Relaxed structures: Ge2Sb2Se2Te3

Biaxial strain was applied to Ge2Sb2Se2Te3 in the (100) plane. Positive strain is tensile. Indices refer to the conventional cell of the ordered crystal (Cm). The atoms and the rest of the lattice relaxed, so that the only stress is the imposed one.

Ge2Sb2Se2Te3 (Cm), unstable to distortion according to a learned potential, relaxed in PBEsol (GPAW):
{"group": "Cm", "cell": {"a": 13.07, "b": 5.838, "c": 9.272, "beta": 134.69}, "sites": [["Ge", "2a", 0.0879, 0, 0.3613], ["Ge", "2a", 0.4786, 0, 0.9777], ["Sb", "2a", 0.1967, 0.5, 0.8052], ["Sb", "2a", 0.3064, 0, 0.1948], ["Se", "2a", 0.0027, 0, 0.0177], ["Se", "2a", 0.2135, 0, 0.8122], ["Te", "2a", 0.1092, 0.5, 0.4021], ["Te", "2a", 0.3054, 0.5, 0.2218], ["Te", "2a", 0.3995, 0, 0.6071]]}

Ge2Sb2Se2Te3 (Cm), unstable to distortion according to a learned potential, relaxed in r2SCAN (VASP):
{"group": "Cm", "cell": {"a": 13.262, "b": 5.927, "c": 9.434, "beta": 133.86}, "sites": [["Ge", "2a", 0.0798, 0, 0.3445], ["Ge", "2a", 0.4767, 0, 0.9756], ["Sb", "2a", 0.1885, 0.5, 0.7986], ["Sb", "2a", 0.3102, 0, 0.1984], ["Se", "2a", 0.0059, 0, 0.0211], ["Se", "2a", 0.2226, 0, 0.8295], ["Te", "2a", 0.1052, 0.5, 0.4016], ["Te", "2a", 0.3065, 0.5, 0.215], ["Te", "2a", 0.4046, 0, 0.6156]]}

Ge2Sb2Se2Te3 (Cm), -1.5% biaxial strain in the (100) plane, relaxed in PBEsol (GPAW):
{"group": "Cm", "cell": {"a": 12.942, "b": 5.75, "c": 9.132, "beta": 133.84}, "sites": [["Ge", "2a", 0.0867, 0, 0.3622], ["Ge", "2a", 0.4804, 0, 0.9784], ["Sb", "2a", 0.1953, 0.5, 0.8032], ["Sb", "2a", 0.3044, 0, 0.1919], ["Se", "2a", 0.0034, 0, 0.0164], ["Se", "2a", 0.2141, 0, 0.81], ["Te", "2a", 0.1098, 0.5, 0.4024], ["Te", "2a", 0.307, 0.5, 0.2288], ["Te", "2a", 0.399, 0, 0.6066]]}

Ge2Sb2Se2Te3 (Cm), -1.5% biaxial strain in the (100) plane, relaxed in r2SCAN (VASP):
{"group": "Cm", "cell": {"a": 13.25, "b": 5.836, "c": 9.409, "beta": 133.75}, "sites": [["Ge", "2a", 0.0798, 0, 0.3456], ["Ge", "2a", 0.4772, 0, 0.9764], ["Sb", "2a", 0.188, 0.5, 0.7974], ["Sb", "2a", 0.3098, 0, 0.1999], ["Se", "2a", 0.0063, 0, 0.0212], ["Se", "2a", 0.2232, 0, 0.8283], ["Te", "2a", 0.1053, 0.5, 0.4012], ["Te", "2a", 0.3064, 0.5, 0.216], ["Te", "2a", 0.404, 0, 0.6141]]}

Ge2Sb2Se2Te3 (Cm), -0.75% biaxial strain in the (100) plane, relaxed in PBEsol (GPAW):
{"group": "Cm", "cell": {"a": 13.011, "b": 5.794, "c": 9.205, "beta": 134.3}, "sites": [["Ge", "2a", 0.0875, 0, 0.362], ["Ge", "2a", 0.4795, 0, 0.978], ["Sb", "2a", 0.1963, 0.5, 0.8044], ["Sb", "2a", 0.3056, 0, 0.1935], ["Se", "2a", 0.0029, 0, 0.0171], ["Se", "2a", 0.2137, 0, 0.8111], ["Te", "2a", 0.1094, 0.5, 0.4022], ["Te", "2a", 0.3059, 0.5, 0.2248], ["Te", "2a", 0.3993, 0, 0.6069]]}

Ge2Sb2Se2Te3 (Cm), -0.75% biaxial strain in the (100) plane, relaxed in r2SCAN (VASP):
{"group": "Cm", "cell": {"a": 13.312, "b": 5.881, "c": 9.484, "beta": 134.17}, "sites": [["Ge", "2a", 0.0804, 0, 0.3447], ["Ge", "2a", 0.4773, 0, 0.9751], ["Sb", "2a", 0.1882, 0.5, 0.7988], ["Sb", "2a", 0.3108, 0, 0.198], ["Se", "2a", 0.0052, 0, 0.0214], ["Se", "2a", 0.2228, 0, 0.83], ["Te", "2a", 0.1057, 0.5, 0.403], ["Te", "2a", 0.306, 0.5, 0.2142], ["Te", "2a", 0.4036, 0, 0.6148]]}

Ge2Sb2Se2Te3 (Cm), +0.75% biaxial strain in the (100) plane, relaxed in PBEsol (GPAW):
{"group": "Cm", "cell": {"a": 13.133, "b": 5.882, "c": 9.273, "beta": 134.65}, "sites": [["Ge", "2a", 0.0003, 0.5, 0.0225], ["Ge", "2a", 0.2278, 0.5, 0.6395], ["Sb", "2a", 0.1111, 0, 0.8039], ["Sb", "2a", 0.3912, 0.5, 0.1941], ["Se", "2a", 0.3999, 0, 0.1864], ["Se", "2a", 0.484, 0.5, 0.9816], ["Te", "2a", 0.0863, 0.5, 0.7812], ["Te", "2a", 0.2069, 0, 0.5981], ["Te", "2a", 0.2925, 0.5, 0.3927]]}

Ge2Sb2Se2Te3 (Cm), +0.75% biaxial strain in the (100) plane, relaxed in r2SCAN (VASP):
{"group": "Cm", "cell": {"a": 13.426, "b": 5.969, "c": 9.507, "beta": 134.2}, "sites": [["Ge", "2a", 0.0056, 0.5, 0.0268], ["Ge", "2a", 0.2383, 0.5, 0.6566], ["Sb", "2a", 0.121, 0, 0.8087], ["Sb", "2a", 0.387, 0.5, 0.1976], ["Se", "2a", 0.39, 0, 0.1684], ["Se", "2a", 0.4801, 0.5, 0.9784], ["Te", "2a", 0.0938, 0.5, 0.7891], ["Te", "2a", 0.1996, 0, 0.593], ["Te", "2a", 0.2844, 0.5, 0.3813]]}

Ge2Sb2Se2Te3 (Cm), +1.5% biaxial strain in the (100) plane, relaxed in PBEsol (GPAW):
{"group": "Cm", "cell": {"a": 13.197, "b": 5.926, "c": 9.255, "beta": 134.49}, "sites": [["Ge", "2a", 0.2293, 0.5, 0.6406], ["Ge", "2a", 0.4997, 0, 0.0228], ["Sb", "2a", 0.1111, 0, 0.8029], ["Sb", "2a", 0.3904, 0.5, 0.1928], ["Se", "2a", 0.3982, 0, 0.1849], ["Se", "2a", 0.4833, 0.5, 0.9814], ["Te", "2a", 0.0886, 0.5, 0.784], ["Te", "2a", 0.2068, 0, 0.598], ["Te", "2a", 0.2925, 0.5, 0.3926]]}

Ge2Sb2Se2Te3 (Cm), +1.5% biaxial strain in the (100) plane, relaxed in r2SCAN (VASP):
{"group": "Cm", "cell": {"a": 13.484, "b": 6.014, "c": 9.491, "beta": 134.01}, "sites": [["Ge", "2a", 0.0068, 0.5, 0.0279], ["Ge", "2a", 0.2393, 0.5, 0.6571], ["Sb", "2a", 0.1244, 0, 0.811], ["Sb", "2a", 0.3854, 0.5, 0.1956], ["Se", "2a", 0.3889, 0, 0.1678], ["Se", "2a", 0.4785, 0.5, 0.9781], ["Te", "2a", 0.0954, 0.5, 0.7911], ["Te", "2a", 0.1988, 0, 0.5917], ["Te", "2a", 0.2825, 0.5, 0.3797]]}

Ge2Sb2Se2Te3 (Cm), +1.5% biaxial strain in the (100) plane, other dimensions held, relaxed in PBEsol (GPAW):
{"group": "Cm", "cell": {"a": 13.169, "b": 5.926, "c": 9.29, "beta": 134.37}, "sites": [["Ge", "2a", 0.2299, 0.5, 0.6421], ["Ge", "2a", 0.4994, 0, 0.0226], ["Sb", "2a", 0.1104, 0, 0.8018], ["Sb", "2a", 0.3906, 0.5, 0.1937], ["Se", "2a", 0.3972, 0, 0.1828], ["Se", "2a", 0.4834, 0.5, 0.9807], ["Te", "2a", 0.0898, 0.5, 0.7857], ["Te", "2a", 0.2072, 0, 0.5986], ["Te", "2a", 0.2922, 0.5, 0.3919]]}

Ge2Sb2Se2Te3 (Cm), +1.5% biaxial strain in the (100) plane, other dimensions held, relaxed in r2SCAN (VASP):
{"group": "Cm", "cell": {"a": 13.503, "b": 6.014, "c": 9.545, "beta": 134.1}, "sites": [["Ge", "2a", 0.0065, 0.5, 0.0274], ["Ge", "2a", 0.2394, 0.5, 0.6589], ["Sb", "2a", 0.1242, 0, 0.8104], ["Sb", "2a", 0.3852, 0.5, 0.1966], ["Se", "2a", 0.3891, 0, 0.1663], ["Se", "2a", 0.4786, 0.5, 0.9777], ["Te", "2a", 0.0961, 0.5, 0.7918], ["Te", "2a", 0.1987, 0, 0.5925], ["Te", "2a", 0.2823, 0.5, 0.3784]]}
